Relaxed structures: Ta3CN2

Shear strain was applied to Ta3CN2 between [001] and [100]. The strain is the decrease of the right angle between them, in hundredths of a radian. Indices refer to the conventional cell of the ordered crystal (Imm2). On the hexagonal axes of the simpler crystal in which C and N aren't told apart, [001] is of the type <11-20> and [100] is of the type <0001>. Only the atoms relaxed in the strained cells.

Ta3CN2 (Imm2), +1.12% shear strain between [001] and [100], relaxed in PBEsol (VASP):
{"group": "Cm", "cell": {"a": 7.801, "b": 9.003, "c": 5.257, "beta": 131.73}, "sites": [["C", "4b", 0.4996, 0.1983, 0.3012], ["N", "2a", 0.0001, 0.5, 0.8875], ["N", "2a", 0.0008, 0, 0.3967], ["N", "4b", 0.4997, 0.3064, 0.8033], ["Ta", "2a", 0.0001, 0, 0.0069], ["Ta", "2a", 0.0006, 0.5, 0.5007], ["Ta", "4b", 0.2499, 0.3334, 0.2496], ["Ta", "4b", 0.25, 0.1671, 0.75]]}

Ta3CN2 (Imm2), +2.25% shear strain between [001] and [100], relaxed in PBEsol (VASP):
{"group": "Cm", "cell": {"a": 7.757, "b": 9.003, "c": 5.257, "beta": 131.37}, "sites": [["C", "4b", 0.4992, 0.1982, 0.3009], ["N", "2a", 0.0003, 0.5, 0.8877], ["N", "2a", 0.0015, 0, 0.3974], ["N", "4b", 0.4994, 0.3064, 0.8031], ["Ta", "2a", 0.0003, 0, 0.0071], ["Ta", "2a", 0.001, 0.5, 0.5011], ["Ta", "4b", 0.2498, 0.3337, 0.2493], ["Ta", "4b", 0.2499, 0.1673, 0.75]]}

Ta3CN2 (Imm2), +3.38% shear strain between [001] and [100], relaxed in PBEsol (VASP):
{"group": "Cm", "cell": {"a": 7.713, "b": 9.003, "c": 5.258, "beta": 131.01}, "sites": [["C", "4b", 0.4988, 0.1982, 0.3006], ["N", "2a", 0.0005, 0.5, 0.8878], ["N", "2a", 0.0023, 0, 0.3981], ["N", "4b", 0.4992, 0.3064, 0.8029], ["Ta", "2a", 0.0004, 0, 0.0072], ["Ta", "2a", 0.0015, 0.5, 0.5016], ["Ta", "4b", 0.2498, 0.334, 0.249], ["Ta", "4b", 0.2499, 0.1675, 0.7501]]}
